Relaxed structures: TiSnTaSe6

Biaxial strain was applied to TiSnTaSe6 in the (10-10) plane. Positive strain is tensile. The atoms and the rest of the lattice relaxed, so that the only stress is the imposed one.

TiSnTaSe6 (P3m1), -2% biaxial strain in the (10-10) plane, relaxed in r2SCAN+D3(BJ) (our DFT code):
{"group": "Cm", "cell": {"a": 6.327, "b": 3.553, "c": 18.134, "beta": 90.53}, "sites": [["Se", "2a", 0.1665, 0.5, 0.5833], ["Se", "2a", 0.1665, 0.5, 0.9154], ["Se", "2a", 0.1671, 0.5, 0.2417], ["Se", "2a", 0.3324, 0, 0.7573], ["Se", "2a", 0.3336, 0, 0.4227], ["Se", "2a", 0.3336, 0, 0.0797], ["Sn", "2a", 0.0003, 0, 0.3319], ["Ta", "2a", 0.4994, 0.5, 0.6703], ["Ti", "2a", 0.0004, 0, 0.9977]]}

TiSnTaSe6 (P3m1), -2% biaxial strain in the (10-10) plane, relaxed in rVV10 (our DFT code):
{"group": "Cm", "cell": {"a": 6.443, "b": 3.612, "c": 18.138, "beta": 90.6}, "sites": [["Se", "2a", 0.1661, 0.5, 0.5817], ["Se", "2a", 0.1664, 0.5, 0.9145], ["Se", "2a", 0.1672, 0.5, 0.2391], ["Se", "2a", 0.3323, 0, 0.7585], ["Se", "2a", 0.3336, 0, 0.4251], ["Se", "2a", 0.3343, 0, 0.081], ["Sn", "2a", 0.0003, 0, 0.3319], ["Ta", "2a", 0.4992, 0.5, 0.6702], ["Ti", "2a", 0.0007, 0, 0.998]]}

TiSnTaSe6 (P3m1), -2% biaxial strain in the (10-10) plane, relaxed in BEEF-vdW (VASP):
{"group": "Cm", "cell": {"a": 6.388, "b": 3.595, "c": 19.545, "beta": 90.7}, "sites": [["Se", "2a", 0.1647, 0.5, 0.5891], ["Se", "2a", 0.1659, 0.5, 0.9184], ["Se", "2a", 0.1666, 0.5, 0.2469], ["Se", "2a", 0.3325, 0, 0.7532], ["Se", "2a", 0.3351, 0, 0.4189], ["Se", "2a", 0.3352, 0, 0.0734], ["Sn", "2a", 0.0008, 0, 0.3327], ["Ta", "2a", 0.4986, 0.5, 0.6712], ["Ti", "2a", 0.0007, 0, 0.9961]]}

TiSnTaSe6 (P3m1), -2% biaxial strain in the (10-10) plane, relaxed in HSE06+D3(BJ) (our DFT code):
{"group": "Cm", "cell": {"a": 6.223, "b": 3.492, "c": 17.43, "beta": 90.6}, "sites": [["Se", "2a", 0.166, 0.5, 0.579], ["Se", "2a", 0.1667, 0.5, 0.912], ["Se", "2a", 0.1672, 0.5, 0.2384], ["Se", "2a", 0.3325, 0, 0.7614], ["Se", "2a", 0.3331, 0, 0.4265], ["Se", "2a", 0.3343, 0, 0.0828], ["Sn", "2a", 0.0002, 0, 0.3322], ["Ta", "2a", 0.4991, 0.5, 0.6702], ["Ti", "2a", 0.0008, 0, 0.9975]]}

TiSnTaSe6 (P3m1), -1% biaxial strain in the (10-10) plane, relaxed in r2SCAN+D3(BJ) (our DFT code):
{"group": "Cm", "cell": {"a": 6.303, "b": 3.589, "c": 18.318, "beta": 90.24}, "sites": [["Se", "2a", 0.1666, 0.5, 0.9161], ["Se", "2a", 0.1667, 0.5, 0.5844], ["Se", "2a", 0.167, 0.5, 0.2427], ["Se", "2a", 0.3327, 0, 0.7564], ["Se", "2a", 0.3334, 0, 0.0785], ["Se", "2a", 0.3335, 0, 0.4218], ["Sn", "2a", 0.0002, 0, 0.3321], ["Ta", "2a", 0.4997, 0.5, 0.6705], ["Ti", "2a", 0.0001, 0, 0.9975]]}

TiSnTaSe6 (P3m1), -1% biaxial strain in the (10-10) plane, relaxed in rVV10 (our DFT code):
{"group": "Cm", "cell": {"a": 6.412, "b": 3.649, "c": 18.323, "beta": 90.31}, "sites": [["Se", "2a", 0.1664, 0.5, 0.9154], ["Se", "2a", 0.1664, 0.5, 0.5826], ["Se", "2a", 0.1668, 0.5, 0.24], ["Se", "2a", 0.333, 0, 0.7575], ["Se", "2a", 0.3336, 0, 0.4242], ["Se", "2a", 0.3337, 0, 0.0802], ["Sn", "2a", 0.0002, 0, 0.3319], ["Ta", "2a", 0.4997, 0.5, 0.6701], ["Ti", "2a", 0.0003, 0, 0.9981]]}

TiSnTaSe6 (P3m1), -1% biaxial strain in the (10-10) plane, relaxed in BEEF-vdW (VASP):
{"group": "Cm", "cell": {"a": 6.372, "b": 3.632, "c": 19.744, "beta": 90.3}, "sites": [["Se", "2a", 0.1653, 0.5, 0.5894], ["Se", "2a", 0.1658, 0.5, 0.9206], ["Se", "2a", 0.1681, 0.5, 0.2477], ["Se", "2a", 0.332, 0, 0.7512], ["Se", "2a", 0.3333, 0, 0.0736], ["Se", "2a", 0.3351, 0, 0.4175], ["Sn", "2a", 0.0017, 0, 0.3324], ["Ta", "2a", 0.4987, 0.5, 0.6703], ["Ti", "2a", 0.5, 0.5, 0.9973]]}

TiSnTaSe6 (P3m1), -1% biaxial strain in the (10-10) plane, relaxed in HSE06+D3(BJ) (our DFT code):
{"group": "Cm", "cell": {"a": 6.197, "b": 3.528, "c": 17.608, "beta": 90.23}, "sites": [["Se", "2a", 0.1667, 0.5, 0.9129], ["Se", "2a", 0.1667, 0.5, 0.5799], ["Se", "2a", 0.1673, 0.5, 0.2392], ["Se", "2a", 0.3327, 0, 0.7605], ["Se", "2a", 0.3331, 0, 0.4254], ["Se", "2a", 0.3333, 0, 0.082], ["Sn", "2a", 0.0002, 0, 0.3321], ["Ta", "2a", 0.4996, 0.5, 0.6703], ["Ti", "2a", 0.0003, 0, 0.9976]]}

TiSnTaSe6 (P3m1), +1% biaxial strain in the (10-10) plane, relaxed in r2SCAN+D3(BJ) (our DFT code):
{"group": "Cm", "cell": {"a": 6.258, "b": 3.661, "c": 18.687, "beta": 90.24}, "sites": [["Se", "2a", 0.166, 0.5, 0.7546], ["Se", "2a", 0.1669, 0.5, 0.0764], ["Se", "2a", 0.167, 0.5, 0.4199], ["Se", "2a", 0.3331, 0, 0.5866], ["Se", "2a", 0.3332, 0, 0.9177], ["Se", "2a", 0.3336, 0, 0.2447], ["Sn", "2a", 0.0003, 0, 0.3321], ["Ta", "2a", 0.4995, 0.5, 0.6707], ["Ti", "2a", 0.0004, 0, 0.9972]]}

TiSnTaSe6 (P3m1), +1% biaxial strain in the (10-10) plane, relaxed in rVV10 (our DFT code):
{"group": "Cm", "cell": {"a": 6.358, "b": 3.723, "c": 18.692, "beta": 90.28}, "sites": [["Se", "2a", 0.1662, 0.5, 0.7578], ["Se", "2a", 0.1666, 0.5, 0.0832], ["Se", "2a", 0.1674, 0.5, 0.4153], ["Se", "2a", 0.3327, 0, 0.9219], ["Se", "2a", 0.3329, 0, 0.5774], ["Se", "2a", 0.3344, 0, 0.2443], ["Sn", "2a", 0.4996, 0.5, 0.6679], ["Ta", "2a", 0.0009, 0, 0.3298], ["Ti", "2a", 0.4993, 0.5, 0.0023]]}

TiSnTaSe6 (P3m1), +1% biaxial strain in the (10-10) plane, relaxed in BEEF-vdW (VASP):
{"group": "Cm", "cell": {"a": 6.339, "b": 3.706, "c": 20.142, "beta": 90.37}, "sites": [["Se", "2a", 0.1651, 0.5, 0.7498], ["Se", "2a", 0.1674, 0.5, 0.0786], ["Se", "2a", 0.1694, 0.5, 0.4078], ["Se", "2a", 0.3305, 0, 0.5841], ["Se", "2a", 0.3325, 0, 0.9295], ["Se", "2a", 0.3352, 0, 0.2502], ["Sn", "2a", 0.4977, 0.5, 0.6671], ["Ta", "2a", 0.0023, 0, 0.3289], ["Ti", "2a", 0.4998, 0.5, 0.0039]]}

TiSnTaSe6 (P3m1), +1% biaxial strain in the (10-10) plane, relaxed in HSE06+D3(BJ) (our DFT code):
{"group": "Cm", "cell": {"a": 6.151, "b": 3.599, "c": 17.962, "beta": 90.3}, "sites": [["Se", "2a", 0.1664, 0.5, 0.7587], ["Se", "2a", 0.1669, 0.5, 0.0796], ["Se", "2a", 0.167, 0.5, 0.4239], ["Se", "2a", 0.3328, 0, 0.9141], ["Se", "2a", 0.3332, 0, 0.5821], ["Se", "2a", 0.3336, 0, 0.2416], ["Sn", "2a", 0.0003, 0, 0.3326], ["Ta", "2a", 0.4997, 0.5, 0.6705], ["Ti", "2a", 0.0001, 0, 0.9969]]}

TiSnTaSe6 (P3m1), +2% biaxial strain in the (10-10) plane, relaxed in r2SCAN+D3(BJ) (our DFT code):
{"group": "Cm", "cell": {"a": 6.238, "b": 3.698, "c": 18.872, "beta": 90.52}, "sites": [["Se", "2a", 0.1651, 0.5, 0.7537], ["Se", "2a", 0.1675, 0.5, 0.0753], ["Se", "2a", 0.1679, 0.5, 0.419], ["Se", "2a", 0.3321, 0, 0.5877], ["Se", "2a", 0.3331, 0, 0.9184], ["Se", "2a", 0.3339, 0, 0.2458], ["Sn", "2a", 0.0009, 0, 0.3322], ["Ta", "2a", 0.4985, 0.5, 0.6708], ["Ti", "2a", 0.0009, 0, 0.997]]}

TiSnTaSe6 (P3m1), +2% biaxial strain in the (10-10) plane, relaxed in rVV10 (our DFT code):
{"group": "Cm", "cell": {"a": 6.335, "b": 3.76, "c": 18.876, "beta": 90.55}, "sites": [["Se", "2a", 0.1649, 0.5, 0.7547], ["Se", "2a", 0.1676, 0.5, 0.077], ["Se", "2a", 0.1677, 0.5, 0.4218], ["Se", "2a", 0.3319, 0, 0.5857], ["Se", "2a", 0.3331, 0, 0.9175], ["Se", "2a", 0.3342, 0, 0.2432], ["Sn", "2a", 0.0009, 0, 0.3323], ["Ta", "2a", 0.4984, 0.5, 0.6703], ["Ti", "2a", 0.0013, 0, 0.9975]]}

TiSnTaSe6 (P3m1), +2% biaxial strain in the (10-10) plane, relaxed in BEEF-vdW (VASP):
{"group": "Cm", "cell": {"a": 6.322, "b": 3.742, "c": 20.34, "beta": 90.49}, "sites": [["Se", "2a", 0.1639, 0.5, 0.749], ["Se", "2a", 0.1646, 0.5, 0.0773], ["Se", "2a", 0.1724, 0.5, 0.4069], ["Se", "2a", 0.3301, 0, 0.5853], ["Se", "2a", 0.3304, 0, 0.9302], ["Se", "2a", 0.3396, 0, 0.2513], ["Sn", "2a", 0.497, 0.5, 0.6673], ["Ta", "2a", 0.006, 0, 0.3291], ["Ti", "2a", 0.4958, 0.5, 0.0036]]}

TiSnTaSe6 (P3m1), +2% biaxial strain in the (10-10) plane, relaxed in HSE06+D3(BJ) (our DFT code):
{"group": "Cm", "cell": {"a": 6.131, "b": 3.635, "c": 18.14, "beta": 90.55}, "sites": [["Se", "2a", 0.1667, 0.5, 0.7576], ["Se", "2a", 0.1668, 0.5, 0.4231], ["Se", "2a", 0.1672, 0.5, 0.0785], ["Se", "2a", 0.3328, 0, 0.9148], ["Se", "2a", 0.3334, 0, 0.2427], ["Se", "2a", 0.3338, 0, 0.5832], ["Sn", "2a", 0.0001, 0, 0.3328], ["Ta", "2a", 0.4999, 0.5, 0.6705], ["Ti", "2a", 0.4994, 0.5, 0.9967]]}

TiSnTaSe6 (P3m1), +2% biaxial strain in the (10-10) plane, other dimensions held, relaxed in r2SCAN+D3(BJ) (our DFT code):
{"group": "Cm", "cell": {"a": 6.279, "b": 3.698, "c": 18.874, "beta": 90.0}, "sites": [["Se", "2a", 0.1645, 0.5, 0.7534], ["Se", "2a", 0.1646, 0.5, 0.075], ["Se", "2a", 0.1666, 0.5, 0.4188], ["Se", "2a", 0.3335, 0, 0.9186], ["Se", "2a", 0.3348, 0, 0.588], ["Se", "2a", 0.3357, 0, 0.246], ["Sn", "2a", 0.0012, 0, 0.3322], ["Ta", "2a", 0.4996, 0.5, 0.6708], ["Ti", "2a", 0.4996, 0.5, 0.997]]}

TiSnTaSe6 (P3m1), +2% biaxial strain in the (10-10) plane, other dimensions held, relaxed in rVV10 (our DFT code):
{"group": "Cm", "cell": {"a": 6.384, "b": 3.76, "c": 18.878, "beta": 90.0}, "sites": [["Se", "2a", 0.1639, 0.5, 0.0767], ["Se", "2a", 0.1655, 0.5, 0.7544], ["Se", "2a", 0.1662, 0.5, 0.4215], ["Se", "2a", 0.3328, 0, 0.9178], ["Se", "2a", 0.3354, 0, 0.2435], ["Se", "2a", 0.3357, 0, 0.5861], ["Sn", "2a", 0.0007, 0, 0.3323], ["Ta", "2a", 0.0006, 0, 0.6703], ["Ti", "2a", 0.4993, 0.5, 0.9975]]}

TiSnTaSe6 (P3m1), +2% biaxial strain in the (10-10) plane, other dimensions held, relaxed in BEEF-vdW (VASP):
{"group": "Cm", "cell": {"a": 6.355, "b": 3.742, "c": 20.343, "beta": 90.0}, "sites": [["Se", "2a", 0.1614, 0.5, 0.7487], ["Se", "2a", 0.165, 0.5, 0.0771], ["Se", "2a", 0.1701, 0.5, 0.407], ["Se", "2a", 0.3308, 0, 0.5852], ["Se", "2a", 0.3341, 0, 0.9303], ["Se", "2a", 0.3405, 0, 0.2518], ["Sn", "2a", 0.496, 0.5, 0.6671], ["Ta", "2a", 0.0053, 0, 0.3293], ["Ti", "2a", 0.4967, 0.5, 0.0036]]}

TiSnTaSe6 (P3m1), +2% biaxial strain in the (10-10) plane, other dimensions held, relaxed in HSE06+D3(BJ) (our DFT code):
{"group": "Cm", "cell": {"a": 6.173, "b": 3.635, "c": 18.142, "beta": 90.0}, "sites": [["Se", "2a", 0.1642, 0.5, 0.0784], ["Se", "2a", 0.1654, 0.5, 0.7574], ["Se", "2a", 0.1659, 0.5, 0.4229], ["Se", "2a", 0.3331, 0, 0.9151], ["Se", "2a", 0.3353, 0, 0.2429], ["Se", "2a", 0.3359, 0, 0.5834], ["Sn", "2a", 0.0006, 0, 0.3327], ["Ta", "2a", 0.0006, 0, 0.6704], ["Ti", "2a", 0.499, 0.5, 0.9968]]}
